Monoclinic W3VGeSi7 from first principles

W3VGeSi7 was modelled from W3MoGeSi7 (Cm; itself made from WSi2 by substitution) by replacing Mo by V.

r2SCAN: meta-GGA DFT (VASP), gave the structure
PBEsol: plane-wave DFT (VASP), relaxed for itself
PET-OMat-S: machine-learned potential, relaxed for itself

Computing times, on virtual CPUs of a shared Intel Xeon server
Method | k-points | One run
r2SCAN (VASP) | 11×11×3 | not given
r2SCAN (GPAW) | 11×11×3 | 9.8 min on 8 CPUs
PBEsol (VASP) | 11×11×3 | not given
LAK (VASP) | 11×11×3 | not given
PET-OMat-S | n/a | under 1 s on 1 CPU
One run is the wall time to compute the 12-atom cell from scratch, at fixed geometry with those k-points, plus any analysis of its bands, orbitals and charges, which differs between methods.

The density of states is a broadened average over interpolated bands, and can be 20% or more from the value at the Fermi level itself.

Property | Method and value
Formation energy (eV/atom) | r2SCAN gives −0.278, PBEsol gives −0.422, PET-OMat-S gives −0.308
Volume per atom (Å³) | r2SCAN gives 13.44, PBEsol gives 13.38, PET-OMat-S gives 13.71
Bulk modulus (GPa) | PET-OMat-S gives 196
Density of states within 0.4 eV of E_F (states/eV per atom) | r2SCAN gives 0.24, PBEsol gives 0.25

It has no band gap in r2SCAN, and the states at the Fermi level are mainly W d and V d.

At 0 K, PET-OMat-S finds no imaginary vibration in a supercell of 48 atoms.

The crystal is monoclinic (Cm). Its primitive cell in POSCAR format:
W3VGeSi7
1.0
-3.3885 -3 0.0011
-4.5257 0.0027 0.0011
3.3855 1.2822 -11.8712
Si Ge V W
7 1 1 3
Direct
0.7495 0.7495 0.0831
0.5007 0.5007 0.1668
0.9972 0.9972 0.3355
0.2477 0.2477 0.5852
0 0 0.6618
0.4994 0.4994 0.8319
0.2506 0.2506 0.9158
0.7532 0.7532 0.4212
0.502 0.502 0.502
0.9999 0.9999 0.9991
0.2488 0.2488 0.2469
0.751 0.751 0.7508